La3TiO6 (R3)

This crystal was modelled from La3FeO6 (R3; itself made from BiFeO3 by substitution) by replacing Fe by Ti.

We optimised the atoms and lattice with plane-wave PBEsol in VASP, keeping the symmetry. For comparison we relaxed it with the machine-learned potential PET-OMat-S.

Computing times, on virtual CPUs of a shared server
Method | k-points | One run
PBEsol (VASP) | 7×7×7 | 3.1 min on 8 CPUs
PET-OMat-S | n/a | under 1 s on 1 CPU
One run is the wall time to compute the 10-atom cell from scratch, at fixed geometry with those k-points, plus any analysis of its bands, orbitals and charges, which differs between methods.

The spins were started parallel, and another order may lie lower.

The crystal is trigonal, R3 (No. 146, hexagonal axes), with a = 5.963 Å, c = 14.334 Å. Its sites are O 9b (0.2813, 0.2578, 0.1265), 9b (0.0547, 0.3262, 0.2839); Ti 3a (0, 0, 0.2152); La 3a (0, 0, 0.7254), 3a (0, 0, 0.4890), 3a (0, 0, 0.9932).

At 0 K, PET-OMat-S finds no imaginary vibration in a supercell of 80 atoms.

Property | PBEsol | PET-OMat-S
Band gap (eV) | 0.03 | n/a
Formation energy (eV/atom) | −3.281 | n/a
Spin moment per atom (μB) | 0.10 | n/a
Volume per atom (Å³) | 14.71 | 15.43
Bulk modulus (GPa) | n/a | 108

The PBEsol gap is so narrow that the bands may be crossed or inverted.